Relaxed structures: Pd2AgSn2

In Pd2AgSn2, every Pd atom was replaced by Cu, In or Au. Each began in the structure of Pd2AgSn2, and the atoms and the lattice relaxed within its symmetry.

Pd2AgSn2 (P-3m1), relaxed in SOGGA (VASP):
{"group": "P-3m1", "cell": {"a": 4.497, "c": 5.419}, "sites": [["Ag", "1a", 0, 0, 0], ["Pd", "2d", "1/3", "2/3", 0.1735], ["Sn", "2d", "1/3", "2/3", 0.6717]]}

Pd2AgSn2 (P-3m1), relaxed in AM05 (VASP):
{"group": "P-3m1", "cell": {"a": 4.52, "c": 5.432}, "sites": [["Ag", "1a", 0, 0, 0], ["Pd", "2d", "1/3", "2/3", 0.1741], ["Sn", "2d", "1/3", "2/3", 0.6726]]}

Pd2AgSn2 (P-3m1), relaxed in r2SCAN+D3(BJ) (our DFT code):
{"group": "P-3m1", "cell": {"a": 4.522, "c": 5.447}, "sites": [["Ag", "1a", 0, 0, 0], ["Pd", "2d", "1/3", "2/3", 0.1774], ["Sn", "2d", "1/3", "2/3", 0.6721]]}

Pd2AgSn2 (P-3m1), relaxed in HSE06 (our DFT code):
{"group": "P-3m1", "cell": {"a": 4.62, "c": 5.346}, "sites": [["Ag", "1a", 0, 0, 0], ["Pd", "2d", "1/3", "2/3", 0.1729], ["Sn", "2d", "1/3", "2/3", 0.6714]]}

Pd2AgSn2 (P-3m1), relaxed in optB88-vdW (CP2K):
{"group": "P-3m1", "cell": {"a": 4.657, "c": 5.612}, "sites": [["Ag", "1a", 0, 0, 0], ["Pd", "2d", "1/3", "2/3", 0.176], ["Sn", "2d", "1/3", "2/3", 0.6755]]}

Cu2AgSn2 (P-3m1), relaxed in PBEsol (our DFT code):
{"group": "P-3m1", "cell": {"a": 4.389, "c": 5.503}, "sites": [["Ag", "1a", 0, 0, 0], ["Cu", "2d", "1/3", "2/3", 0.1783], ["Sn", "2d", "1/3", "2/3", 0.6813]]}

Cu2AgSn2 (P-3m1), relaxed in SOGGA (VASP):
{"group": "P-3m1", "cell": {"a": 4.369, "c": 5.465}, "sites": [["Ag", "1a", 0, 0, 0], ["Cu", "2d", "1/3", "2/3", 0.1733], ["Sn", "2d", "1/3", "2/3", 0.678]]}

Cu2AgSn2 (P-3m1), relaxed in AM05 (VASP):
{"group": "P-3m1", "cell": {"a": 4.391, "c": 5.494}, "sites": [["Ag", "1a", 0, 0, 0], ["Cu", "2d", "1/3", "2/3", 0.1746], ["Sn", "2d", "1/3", "2/3", 0.6793]]}

Cu2AgSn2 (P-3m1), relaxed in r2SCAN+D3(BJ) (our DFT code):
{"group": "P-3m1", "cell": {"a": 4.398, "c": 5.46}, "sites": [["Ag", "1a", 0, 0, 0], ["Cu", "2d", "1/3", "2/3", 0.1795], ["Sn", "2d", "1/3", "2/3", 0.6792]]}

Cu2AgSn2 (P-3m1), relaxed in HSE06 (our DFT code):
{"group": "P-3m1", "cell": {"a": 4.48, "c": 5.483}, "sites": [["Ag", "1a", 0, 0, 0], ["Cu", "2d", "1/3", "2/3", 0.1745], ["Sn", "2d", "1/3", "2/3", 0.6766]]}

Cu2AgSn2 (P-3m1), relaxed in optB88-vdW (CP2K):
{"group": "P-3m1", "cell": {"a": 4.526, "c": 5.785}, "sites": [["Ag", "1a", 0, 0, 0], ["Cu", "2d", "1/3", "2/3", 0.1839], ["Sn", "2d", "1/3", "2/3", 0.6871]]}

In2AgSn2 (P-3m1), unstable to distortion according to a learned potential, relaxed in PBEsol (our DFT code):
{"group": "P-3m1", "cell": {"a": 4.452, "c": 7.488}, "sites": [["Ag", "1a", 0, 0, 0], ["In", "2d", "1/3", "2/3", 0.1563], ["Sn", "2d", "1/3", "2/3", 0.6089]]}

In2AgSn2 (P-3m1), unstable to distortion according to a learned potential, relaxed in SOGGA (VASP):
{"group": "P-3m1", "cell": {"a": 4.451, "c": 7.336}, "sites": [["Ag", "1a", 0, 0, 0], ["In", "2d", "1/3", "2/3", 0.1534], ["Sn", "2d", "1/3", "2/3", 0.6129]]}

In2AgSn2 (P-3m1), unstable to distortion according to a learned potential, relaxed in AM05 (VASP):
{"group": "P-3m1", "cell": {"a": 4.474, "c": 7.423}, "sites": [["Ag", "1a", 0, 0, 0], ["In", "2d", "1/3", "2/3", 0.1543], ["Sn", "2d", "1/3", "2/3", 0.6099]]}

In2AgSn2 (P-3m1), unstable to distortion according to a learned potential, relaxed in r2SCAN+D3(BJ) (our DFT code):
{"group": "P-3m1", "cell": {"a": 4.429, "c": 7.655}, "sites": [["Ag", "1a", 0, 0, 0], ["In", "2d", "1/3", "2/3", 0.1617], ["Sn", "2d", "1/3", "2/3", 0.6041]]}

In2AgSn2 (P-3m1), unstable to distortion according to a learned potential, relaxed in HSE06 (our DFT code):
{"group": "P-3m1", "cell": {"a": 4.433, "c": 7.925}, "sites": [["Ag", "1a", 0, 0, 0], ["In", "2d", "1/3", "2/3", 0.169], ["Sn", "2d", "1/3", "2/3", 0.5991]]}

In2AgSn2 (P-3m1), unstable to distortion according to a learned potential, relaxed in optB88-vdW (CP2K):
{"group": "P-3m1", "cell": {"a": 4.556, "c": 8.055}, "sites": [["Ag", "1a", 0, 0, 0], ["In", "2d", "1/3", "2/3", 0.1594], ["Sn", "2d", "1/3", "2/3", 0.5967]]}

Au2AgSn2 (P-3m1), relaxed in PBEsol (our DFT code):
{"group": "P-3m1", "cell": {"a": 4.633, "c": 5.878}, "sites": [["Ag", "1a", 0, 0, 0], ["Au", "2d", "1/3", "2/3", 0.207], ["Sn", "2d", "1/3", "2/3", 0.6993]]}

Au2AgSn2 (P-3m1), relaxed in SOGGA (VASP):
{"group": "P-3m1", "cell": {"a": 4.606, "c": 5.836}, "sites": [["Ag", "1a", 0, 0, 0], ["Au", "2d", "1/3", "2/3", 0.2028], ["Sn", "2d", "1/3", "2/3", 0.6958]]}

Au2AgSn2 (P-3m1), relaxed in AM05 (VASP):
{"group": "P-3m1", "cell": {"a": 4.634, "c": 5.867}, "sites": [["Ag", "1a", 0, 0, 0], ["Au", "2d", "1/3", "2/3", 0.2064], ["Sn", "2d", "1/3", "2/3", 0.6996]]}

Au2AgSn2 (P-3m1), relaxed in r2SCAN+D3(BJ) (our DFT code):
{"group": "P-3m1", "cell": {"a": 4.652, "c": 5.879}, "sites": [["Ag", "1a", 0, 0, 0], ["Au", "2d", "1/3", "2/3", 0.2162], ["Sn", "2d", "1/3", "2/3", 0.7038]]}

Au2AgSn2 (P-3m1), relaxed in HSE06 (our DFT code):
{"group": "P-3m1", "cell": {"a": 4.696, "c": 5.916}, "sites": [["Ag", "1a", 0, 0, 0], ["Au", "2d", "1/3", "2/3", 0.2133], ["Sn", "2d", "1/3", "2/3", 0.7032]]}

Au2AgSn2 (P-3m1), relaxed in optB88-vdW (CP2K):
{"group": "P-3m1", "cell": {"a": 4.737, "c": 6.159}, "sites": [["Ag", "1a", 0, 0, 0], ["Au", "2d", "1/3", "2/3", 0.2042], ["Sn", "2d", "1/3", "2/3", 0.6985]]}

Au2AgSn2 (P-3m1), held on the lattice of Pd2AgSn2, relaxed in r2SCAN (our DFT code):
{"group": "P-3m1", "cell": {"a": 4.556, "c": 5.47}, "sites": [["Ag", "1a", 0, 0, 0], ["Au", "2d", "1/3", "2/3", 0.2078], ["Sn", "2d", "1/3", "2/3", 0.6979]]}

Au2AgSn2 (P-3m1), held on the lattice of Pd2AgSn2, relaxed in PBEsol (our DFT code):
{"group": "P-3m1", "cell": {"a": 4.523, "c": 5.438}, "sites": [["Ag", "1a", 0, 0, 0], ["Au", "2d", "1/3", "2/3", 0.2006], ["Sn", "2d", "1/3", "2/3", 0.6924]]}

Au2AgSn2 (P-3m1), held on the lattice of Pd2AgSn2, relaxed in SOGGA (VASP):
{"group": "P-3m1", "cell": {"a": 4.498, "c": 5.419}, "sites": [["Ag", "1a", 0, 0, 0], ["Au", "2d", "1/3", "2/3", 0.1968], ["Sn", "2d", "1/3", "2/3", 0.6889]]}

Au2AgSn2 (P-3m1), held on the lattice of Pd2AgSn2, relaxed in AM05 (VASP):
{"group": "P-3m1", "cell": {"a": 4.52, "c": 5.431}, "sites": [["Ag", "1a", 0, 0, 0], ["Au", "2d", "1/3", "2/3", 0.1998], ["Sn", "2d", "1/3", "2/3", 0.6919]]}

Au2AgSn2 (P-3m1), held on the lattice of Pd2AgSn2, relaxed in r2SCAN+D3(BJ) (our DFT code):
{"group": "P-3m1", "cell": {"a": 4.522, "c": 5.447}, "sites": [["Ag", "1a", 0, 0, 0], ["Au", "2d", "1/3", "2/3", 0.2059], ["Sn", "2d", "1/3", "2/3", 0.6954]]}

Au2AgSn2 (P-3m1), held on the lattice of Pd2AgSn2, relaxed in HSE06 (our DFT code):
{"group": "P-3m1", "cell": {"a": 4.62, "c": 5.345}, "sites": [["Ag", "1a", 0, 0, 0], ["Au", "2d", "1/3", "2/3", 0.2008], ["Sn", "2d", "1/3", "2/3", 0.6943]]}

Au2AgSn2 (P-3m1), held on the lattice of Pd2AgSn2, relaxed in optB88-vdW (CP2K):
{"group": "P-3m1", "cell": {"a": 4.657, "c": 5.613}, "sites": [["Ag", "1a", 0, 0, 0], ["Au", "2d", "1/3", "2/3", 0.2046], ["Sn", "2d", "1/3", "2/3", 0.6965]]}
